Relaxed structures: Pt5In

Biaxial strain was applied to Pt5In in the (0001) plane. Positive strain is tensile. The atoms and the rest of the lattice relaxed, so that the only stress is the imposed one.

Pt5In (P-62m), relaxed in vdW-DF-cx (VASP):
{"group": "P-62m", "cell": {"a": 4.87, "c": 4.63}, "sites": [["In", "1a", 0, 0, 0], ["Pt", "2c", "1/3", "2/3", 0], ["Pt", "3g", 0, 0.3442, 0.5]]}

Pt5In (P-62m), relaxed in mBEEF (VASP):
{"group": "P-62m", "cell": {"a": 4.82, "c": 4.597}, "sites": [["In", "1a", 0, 0, 0], ["Pt", "2c", "1/3", "2/3", 0], ["Pt", "3g", 0, 0.3485, 0.5]]}

Pt5In (P-62m), relaxed in r2SCAN+SOC (our DFT code):
{"group": "P-62m", "cell": {"a": 4.878, "c": 4.652}, "sites": [["In", "1a", 0, 0, 0], ["Pt", "2c", "1/3", "2/3", 0], ["Pt", "3g", 0, 0.3454, 0.5]]}

Pt5In (P-62m), -1.6% biaxial strain in the (0001) plane, relaxed in r2SCAN (our DFT code):
{"group": "P-62m", "cell": {"a": 4.799, "c": 4.746}, "sites": [["In", "1a", 0, 0, 0], ["Pt", "2c", "1/3", "2/3", 0], ["Pt", "3g", 0, 0.3433, 0.5]]}

Pt5In (P-62m), -1.6% biaxial strain in the (0001) plane, relaxed in PBEsol (our DFT code):
{"group": "P-62m", "cell": {"a": 4.778, "c": 4.704}, "sites": [["In", "1a", 0, 0, 0], ["Pt", "2c", "1/3", "2/3", 0], ["Pt", "3g", 0, 0.3434, 0.5]]}

Pt5In (P-62m), -1.6% biaxial strain in the (0001) plane, relaxed in vdW-DF-cx (VASP):
{"group": "P-62m", "cell": {"a": 4.792, "c": 4.716}, "sites": [["In", "1a", 0, 0, 0], ["Pt", "2c", "1/3", "2/3", 0], ["Pt", "3g", 0, 0.3429, 0.5]]}

Pt5In (P-62m), -1.6% biaxial strain in the (0001) plane, relaxed in mBEEF (VASP):
{"group": "P-62m", "cell": {"a": 4.743, "c": 4.686}, "sites": [["In", "1a", 0, 0, 0], ["Pt", "2c", "1/3", "2/3", 0], ["Pt", "3g", 0, 0.3463, 0.5]]}

Pt5In (P-62m), -1.6% biaxial strain in the (0001) plane, relaxed in r2SCAN+SOC (our DFT code):
{"group": "P-62m", "cell": {"a": 4.8, "c": 4.741}, "sites": [["In", "1a", 0, 0, 0], ["Pt", "2c", "1/3", "2/3", 0], ["Pt", "3g", 0, 0.3436, 0.5]]}

Pt5In (P-62m), -1.6% biaxial strain in the (0001) plane, relaxed in HSE06 (our DFT code):
{"group": "P-62m", "cell": {"a": 4.765, "c": 4.771}, "sites": [["In", "1a", 0, 0, 0], ["Pt", "2c", "1/3", "2/3", 0], ["Pt", "3g", 0, 0.3422, 0.5]]}

Pt5In (P-62m), -0.8% biaxial strain in the (0001) plane, relaxed in r2SCAN (our DFT code):
{"group": "P-62m", "cell": {"a": 4.838, "c": 4.699}, "sites": [["In", "1a", 0, 0, 0], ["Pt", "2c", "1/3", "2/3", 0], ["Pt", "3g", 0, 0.344, 0.5]]}

Pt5In (P-62m), -0.8% biaxial strain in the (0001) plane, relaxed in PBEsol (our DFT code):
{"group": "P-62m", "cell": {"a": 4.816, "c": 4.661}, "sites": [["In", "1a", 0, 0, 0], ["Pt", "2c", "1/3", "2/3", 0], ["Pt", "3g", 0, 0.3441, 0.5]]}

Pt5In (P-62m), -0.8% biaxial strain in the (0001) plane, relaxed in vdW-DF-cx (VASP):
{"group": "P-62m", "cell": {"a": 4.831, "c": 4.673}, "sites": [["In", "1a", 0, 0, 0], ["Pt", "2c", "1/3", "2/3", 0], ["Pt", "3g", 0, 0.3435, 0.5]]}

Pt5In (P-62m), -0.8% biaxial strain in the (0001) plane, relaxed in mBEEF (VASP):
{"group": "P-62m", "cell": {"a": 4.781, "c": 4.64}, "sites": [["In", "1a", 0, 0, 0], ["Pt", "2c", "1/3", "2/3", 0], ["Pt", "3g", 0, 0.3473, 0.5]]}

Pt5In (P-62m), -0.8% biaxial strain in the (0001) plane, relaxed in r2SCAN+SOC (our DFT code):
{"group": "P-62m", "cell": {"a": 4.839, "c": 4.697}, "sites": [["In", "1a", 0, 0, 0], ["Pt", "2c", "1/3", "2/3", 0], ["Pt", "3g", 0, 0.3445, 0.5]]}

Pt5In (P-62m), -0.8% biaxial strain in the (0001) plane, relaxed in HSE06 (our DFT code):
{"group": "P-62m", "cell": {"a": 4.804, "c": 4.732}, "sites": [["In", "1a", 0, 0, 0], ["Pt", "2c", "1/3", "2/3", 0], ["Pt", "3g", 0, 0.3429, 0.5]]}

Pt5In (P-62m), +0.8% biaxial strain in the (0001) plane, relaxed in r2SCAN (our DFT code):
{"group": "P-62m", "cell": {"a": 4.916, "c": 4.607}, "sites": [["In", "1a", 0, 0, 0], ["Pt", "2c", "1/3", "2/3", 0], ["Pt", "3g", 0, 0.3456, 0.5]]}

Pt5In (P-62m), +0.8% biaxial strain in the (0001) plane, relaxed in PBEsol (our DFT code):
{"group": "P-62m", "cell": {"a": 4.894, "c": 4.575}, "sites": [["In", "1a", 0, 0, 0], ["Pt", "2c", "1/3", "2/3", 0], ["Pt", "3g", 0, 0.3459, 0.5]]}

Pt5In (P-62m), +0.8% biaxial strain in the (0001) plane, relaxed in vdW-DF-cx (VASP):
{"group": "P-62m", "cell": {"a": 4.909, "c": 4.587}, "sites": [["In", "1a", 0, 0, 0], ["Pt", "2c", "1/3", "2/3", 0], ["Pt", "3g", 0, 0.3451, 0.5]]}

Pt5In (P-62m), +0.8% biaxial strain in the (0001) plane, relaxed in mBEEF (VASP):
{"group": "P-62m", "cell": {"a": 4.858, "c": 4.552}, "sites": [["In", "1a", 0, 0, 0], ["Pt", "2c", "1/3", "2/3", 0], ["Pt", "3g", 0, 0.3499, 0.5]]}

Pt5In (P-62m), +0.8% biaxial strain in the (0001) plane, relaxed in r2SCAN+SOC (our DFT code):
{"group": "P-62m", "cell": {"a": 4.917, "c": 4.609}, "sites": [["In", "1a", 0, 0, 0], ["Pt", "2c", "1/3", "2/3", 0], ["Pt", "3g", 0, 0.3463, 0.5]]}

Pt5In (P-62m), +0.8% biaxial strain in the (0001) plane, relaxed in HSE06 (our DFT code):
{"group": "P-62m", "cell": {"a": 4.881, "c": 4.634}, "sites": [["In", "1a", 0, 0, 0], ["Pt", "2c", "1/3", "2/3", 0], ["Pt", "3g", 0, 0.3443, 0.5]]}

Pt5In (P-62m), +1.6% biaxial strain in the (0001) plane, relaxed in r2SCAN (our DFT code):
{"group": "P-62m", "cell": {"a": 4.955, "c": 4.562}, "sites": [["In", "1a", 0, 0, 0], ["Pt", "2c", "1/3", "2/3", 0], ["Pt", "3g", 0, 0.3467, 0.5]]}

Pt5In (P-62m), +1.6% biaxial strain in the (0001) plane, relaxed in PBEsol (our DFT code):
{"group": "P-62m", "cell": {"a": 4.933, "c": 4.533}, "sites": [["In", "1a", 0, 0, 0], ["Pt", "2c", "1/3", "2/3", 0], ["Pt", "3g", 0, 0.347, 0.5]]}

Pt5In (P-62m), +1.6% biaxial strain in the (0001) plane, relaxed in vdW-DF-cx (VASP):
{"group": "P-62m", "cell": {"a": 4.948, "c": 4.545}, "sites": [["In", "1a", 0, 0, 0], ["Pt", "2c", "1/3", "2/3", 0], ["Pt", "3g", 0, 0.346, 0.5]]}

Pt5In (P-62m), +1.6% biaxial strain in the (0001) plane, relaxed in mBEEF (VASP):
{"group": "P-62m", "cell": {"a": 4.897, "c": 4.507}, "sites": [["In", "1a", 0, 0, 0], ["Pt", "2c", "1/3", "2/3", 0], ["Pt", "3g", 0, 0.3516, 0.5]]}

Pt5In (P-62m), +1.6% biaxial strain in the (0001) plane, relaxed in r2SCAN+SOC (our DFT code):
{"group": "P-62m", "cell": {"a": 4.956, "c": 4.567}, "sites": [["In", "1a", 0, 0, 0], ["Pt", "2c", "1/3", "2/3", 0], ["Pt", "3g", 0, 0.3474, 0.5]]}

Pt5In (P-62m), +1.6% biaxial strain in the (0001) plane, relaxed in HSE06 (our DFT code):
{"group": "P-62m", "cell": {"a": 4.92, "c": 4.569}, "sites": [["In", "1a", 0, 0, 0], ["Pt", "2c", "1/3", "2/3", 0], ["Pt", "3g", 0, 0.3451, 0.5]]}

Pt5In (P-62m), +1.6% biaxial strain in the (0001) plane, other dimensions held, relaxed in r2SCAN (our DFT code):
{"group": "P-62m", "cell": {"a": 4.955, "c": 4.653}, "sites": [["In", "1a", 0, 0, 0], ["Pt", "2c", "1/3", "2/3", 0], ["Pt", "3g", 0, 0.3475, 0.5]]}

Pt5In (P-62m), +1.6% biaxial strain in the (0001) plane, other dimensions held, relaxed in PBEsol (our DFT code):
{"group": "P-62m", "cell": {"a": 4.933, "c": 4.618}, "sites": [["In", "1a", 0, 0, 0], ["Pt", "2c", "1/3", "2/3", 0], ["Pt", "3g", 0, 0.3478, 0.5]]}

Pt5In (P-62m), +1.6% biaxial strain in the (0001) plane, other dimensions held, relaxed in vdW-DF-cx (VASP):
{"group": "P-62m", "cell": {"a": 4.948, "c": 4.63}, "sites": [["In", "1a", 0, 0, 0], ["Pt", "2c", "1/3", "2/3", 0], ["Pt", "3g", 0, 0.3467, 0.5]]}

Pt5In (P-62m), +1.6% biaxial strain in the (0001) plane, other dimensions held, relaxed in mBEEF (VASP):
{"group": "P-62m", "cell": {"a": 4.897, "c": 4.596}, "sites": [["In", "1a", 0, 0, 0], ["Pt", "2c", "1/3", "2/3", 0], ["Pt", "3g", 0, 0.3525, 0.5]]}

Pt5In (P-62m), +1.6% biaxial strain in the (0001) plane, other dimensions held, relaxed in r2SCAN+SOC (our DFT code):
{"group": "P-62m", "cell": {"a": 4.956, "c": 4.652}, "sites": [["In", "1a", 0, 0, 0], ["Pt", "2c", "1/3", "2/3", 0], ["Pt", "3g", 0, 0.3483, 0.5]]}

Pt5In (P-62m), +1.6% biaxial strain in the (0001) plane, other dimensions held, relaxed in HSE06 (our DFT code):
{"group": "P-62m", "cell": {"a": 4.92, "c": 4.69}, "sites": [["In", "1a", 0, 0, 0], ["Pt", "2c", "1/3", "2/3", 0], ["Pt", "3g", 0, 0.3458, 0.5]]}
